Relaxed structures: Co4NiVS8

Biaxial strain was applied to Co4NiVS8 in the (0001) plane. Positive strain is tensile. Indices refer to the conventional cell of the ordered crystal (R3m). The atoms and the rest of the lattice relaxed, so that the only stress is the imposed one.

Co4NiVS8 (R3m), +1% biaxial strain in the (0001) plane, spin-polarized, relaxed in r2SCAN:
{"group": "R3m", "cell": {"a": 6.863, "c": 15.682}, "sites": [["Co", "3a", 0, 0, 0.2445], ["Co", "9b", 0.1697, 0.3395, 0.4571], ["Ni", "3a", 0, 0, 0.004], ["S", "3a", 0, 0, 0.3855], ["S", "3a", 0, 0, 0.8663], ["S", "9b", 0.0024, 0.5012, 0.3833], ["S", "9b", 0.184, 0.3679, 0.2057], ["V", "3a", 0, 0, 0.6532]]}

Co4NiVS8 (R3m), +1% biaxial strain in the (0001) plane, spin-polarized, relaxed in PBEsol:
{"group": "R3m", "cell": {"a": 6.763, "c": 15.18}, "sites": [["Co", "3a", 0, 0, 0.2437], ["Co", "9b", 0.1701, 0.3402, 0.4555], ["Ni", "3a", 0, 0, 0.003], ["S", "3a", 0, 0, 0.3819], ["S", "3a", 0, 0, 0.8651], ["S", "9b", 0.167, 0.334, 0.7177], ["S", "9b", 0.1806, 0.3612, 0.2083], ["V", "3a", 0, 0, 0.6539]]}

Co4NiVS8 (R3m), +2% biaxial strain in the (0001) plane, spin-polarized, relaxed in r2SCAN:
{"group": "R3m", "cell": {"a": 6.931, "c": 15.566}, "sites": [["Co", "3a", 0, 0, 0.2432], ["Co", "9b", 0.1697, 0.3395, 0.457], ["Ni", "3a", 0, 0, 0.0058], ["S", "3a", 0, 0, 0.3854], ["S", "3a", 0, 0, 0.8665], ["S", "9b", 0.0033, 0.5017, 0.3833], ["S", "9b", 0.1844, 0.3687, 0.2056], ["V", "3a", 0, 0, 0.6533]]}

Co4NiVS8 (R3m), +2% biaxial strain in the (0001) plane, spin-polarized, relaxed in PBEsol:
{"group": "R3m", "cell": {"a": 6.83, "c": 15.031}, "sites": [["Co", "3a", 0, 0, 0.242], ["Co", "9b", 0.1703, 0.3407, 0.4555], ["Ni", "3a", 0, 0, 0.0054], ["S", "3a", 0, 0, 0.3818], ["S", "3a", 0, 0, 0.8655], ["S", "9b", 0.0003, 0.5002, 0.3843], ["S", "9b", 0.181, 0.3621, 0.2079], ["V", "3a", 0, 0, 0.6541]]}

Co4NiVS8 (R3m), +3% biaxial strain in the (0001) plane, spin-polarized, relaxed in r2SCAN:
{"group": "R3m", "cell": {"a": 6.999, "c": 15.455}, "sites": [["Co", "3a", 0, 0, 0.2419], ["Co", "9b", 0.1697, 0.3395, 0.457], ["Ni", "3a", 0, 0, 0.0076], ["S", "3a", 0, 0, 0.3853], ["S", "3a", 0, 0, 0.8668], ["S", "9b", 0.0043, 0.5021, 0.3834], ["S", "9b", 0.1847, 0.3695, 0.2054], ["V", "3a", 0, 0, 0.6532]]}

Co4NiVS8 (R3m), +3% biaxial strain in the (0001) plane, spin-polarized, relaxed in PBEsol:
{"group": "R3m", "cell": {"a": 6.897, "c": 14.894}, "sites": [["Co", "3a", 0, 0, 0.2401], ["Co", "9b", 0.1705, 0.341, 0.4556], ["Ni", "3a", 0, 0, 0.008], ["S", "3a", 0, 0, 0.3815], ["S", "3a", 0, 0, 0.8659], ["S", "9b", 0.0013, 0.5007, 0.3844], ["S", "9b", 0.1817, 0.3635, 0.2074], ["V", "3a", 0, 0, 0.6543]]}

Co4NiVS8 (R3m), +3% biaxial strain in the (0001) plane, other dimensions held, spin-polarized, relaxed in r2SCAN:
{"group": "R3m", "cell": {"a": 6.999, "c": 15.801}, "sites": [["Co", "3a", 0, 0, 0.2441], ["Co", "9b", 0.1696, 0.3392, 0.4573], ["Ni", "3a", 0, 0, 0.0054], ["S", "3a", 0, 0, 0.3861], ["S", "3a", 0, 0, 0.8662], ["S", "9b", 0.0048, 0.5024, 0.3834], ["S", "9b", 0.1845, 0.3689, 0.2053], ["V", "3a", 0, 0, 0.6525]]}

Co4NiVS8 (R3m), +3% biaxial strain in the (0001) plane, other dimensions held, spin-polarized, relaxed in PBEsol:
{"group": "R3m", "cell": {"a": 6.897, "c": 15.345}, "sites": [["Co", "3a", 0, 0, 0.2434], ["Co", "9b", 0.1704, 0.3408, 0.4557], ["Ni", "3a", 0, 0, 0.0047], ["S", "3a", 0, 0, 0.3829], ["S", "3a", 0, 0, 0.8654], ["S", "9b", 0.0017, 0.5008, 0.3844], ["S", "9b", 0.1824, 0.3647, 0.2069], ["V", "3a", 0, 0, 0.6546]]}
